Relaxed structures: HfSiO4

Films of HfSiO4 with (010) faces were cut to different thicknesses. Each has the bulk's composition, and bare surfaces. Indices refer to the conventional cell of the ordered crystal (Cmmm). The in-plane lattice was held at the bulk's, and all atoms relaxed.

The (010) surface of HfSiO4 (Cmmm), 6.5 Å film, relaxed in PBEsol (VASP):
12
Lattice="2.9452 0 0 0 6.3294 0 0 0 18.5774" pbc="T T F"
O 0 0 6.359
Si 1.473 0 7.258
O 1.473 1.821 7.492
O 1.473 4.508 7.492
Hf 0 3.165 7.93
O 0 0 8.732
O 0 3.165 9.845
Hf 0 0 10.648
O 1.473 1.344 11.085
O 1.473 4.986 11.085
Si 1.473 3.165 11.319
O 0 3.165 12.218

The (010) surface of HfSiO4 (Cmmm), 9.8 Å film, relaxed in PBEsol (VASP):
18
Lattice="2.9452 0 0 0 6.3294 0 0 0 21.8281" pbc="T T F"
O 0 0 6.475
Si 1.473 0 7.422
O 1.473 1.84 7.495
O 1.473 4.49 7.495
Hf 0 3.165 7.804
O 0 0 8.835
O 0 3.165 9.764
Hf 0 0 10.914
O 1.473 1.435 10.914
Si 1.473 3.165 10.914
O 1.473 4.895 10.914
O 0 3.165 12.064
O 0 0 12.993
Hf 0 3.165 14.024
O 1.473 1.84 14.333
O 1.473 4.49 14.333
Si 1.473 0 14.406
O 0 0 15.353

The (010) surface of HfSiO4 (Cmmm), 13.0 Å film, relaxed in PBEsol (VASP):
24
Lattice="2.9452 0 0 0 6.3294 0 0 0 25.0788" pbc="T T F"
O 0 0 6.378
Si 1.473 0 7.304
O 1.473 1.836 7.47
O 1.473 4.493 7.47
Hf 0 3.165 7.862
O 0 0 8.74
O 0 3.165 9.808
Hf 0 0 10.73
O 1.473 1.404 10.927
O 1.473 4.926 10.927
Si 1.473 3.165 11.077
O 0 3.165 12.14
O 0 0 12.938
Si 1.473 0 14.001
O 1.473 1.761 14.152
O 1.473 4.568 14.152
Hf 0 3.165 14.349
O 0 0 15.271
O 0 3.165 16.339
Hf 0 0 17.216
O 1.473 1.329 17.609
O 1.473 5.001 17.609
Si 1.473 3.165 17.775
O 0 3.165 18.7
